Relaxed structures: AuCrO2

Films of AuCrO2 with (11-20) faces were cut to different thicknesses. Each has the bulk's composition, and bare surfaces. Indices refer to the conventional cell of the ordered crystal (R-3m). The in-plane lattice was held at the bulk's, and all atoms relaxed.

AuCrO2 (R-3m), spin-polarized, relaxed in PBE (GPAW):
{"group": "R-3m", "cell": {"a": 3.034, "c": 18.661}, "sites": [["Au", "3a", 0, 0, 0], ["Cr", "3b", 0, 0, 0.5], ["O", "6c", 0, 0, 0.1142]]}

The (11-20) surface of AuCrO2 (R-3m), 4.6 Å film, spin-polarized, relaxed in PBE (GPAW):
12
Lattice="6.4631 0.0123 0 -1.4337 5.0553 0 0 0 16.0352" pbc="T T F"
Au -0.717 2.528 6.542
Cr 3.232 0.006 6.627
O 3.759 1.838 6.553
O 1.27 3.229 6.553
Au 0 0 8.018
O 2.036 0.621 8.018
Cr 2.515 2.534 8.018
O 2.994 4.447 8.018
Cr 3.232 0.006 9.408
O 3.759 1.838 9.482
Au -0.717 2.528 9.493
O 1.27 3.229 9.482

The (11-20) surface of AuCrO2 (R-3m), 6.1 Å film, spin-polarized, relaxed in PBE (GPAW):
16
Lattice="6.4631 0.0123 0 -1.4337 5.0553 0 0 0 17.5528" pbc="T T F"
O 3.762 1.847 6.548
O 1.268 3.221 6.548
Au -0.717 2.528 6.583
Cr 3.232 0.006 6.689
Cr 2.515 2.534 7.899
Au 0 0 7.958
O 2.041 0.609 8.027
O 2.989 4.459 8.027
O 3.706 1.931 9.526
O 1.324 3.136 9.526
Au -0.717 2.528 9.595
Cr 3.232 0.006 9.654
Cr 2.515 2.534 10.864
Au 0 0 10.969
O 1.985 0.693 11.004
O 3.045 4.375 11.004

The (11-20) surface of AuCrO2 (R-3m), 7.6 Å film, spin-polarized, relaxed in PBE (GPAW):
20
Lattice="6.4631 0.0123 0 -1.4337 5.0553 0 0 0 19.0704" pbc="T T F"
O 3.76 1.848 6.553
Au -0.717 2.528 6.569
O 1.269 3.219 6.553
Cr 3.232 0.006 6.651
Au 0 0 7.993
O 2.045 0.6 8.022
Cr 2.515 2.534 7.951
O 2.984 4.467 8.022
Cr 3.232 0.006 9.535
O 3.687 1.953 9.535
Au -0.717 2.528 9.535
O 1.342 3.114 9.535
O 2.045 0.6 11.049
O 2.984 4.467 11.049
Au 0 0 11.078
Cr 2.515 2.534 11.12
Cr 3.232 0.006 12.419
O 3.76 1.848 12.518
Au -0.717 2.528 12.501
O 1.269 3.219 12.518

The (11-20) surface of AuCrO2 (R-3m), 9.1 Å film, spin-polarized, relaxed in PBE (GPAW):
24
Lattice="6.4631 0.0123 0 -1.4337 5.0553 0 0 0 20.5879" pbc="T T F"
O 3.763 1.848 6.55
O 1.267 3.219 6.55
Au -0.717 2.528 6.578
Cr 3.232 0.006 6.667
Cr 2.515 2.534 7.928
Au 0 0 7.987
O 2.044 0.603 8.023
O 2.986 4.465 8.023
O 3.691 1.955 9.53
O 1.338 3.113 9.53
Cr 3.232 0.006 9.58
Au -0.717 2.528 9.562
Au 0 0 11.026
Cr 2.515 2.534 11.008
O 2.055 0.585 11.058
O 2.974 4.483 11.058
O 3.702 1.937 12.565
Au -0.717 2.528 12.601
O 1.327 3.13 12.565
Cr 3.232 0.006 12.66
Cr 2.515 2.534 13.921
Au 0 0 14.01
O 1.984 0.691 14.038
O 3.046 4.376 14.038
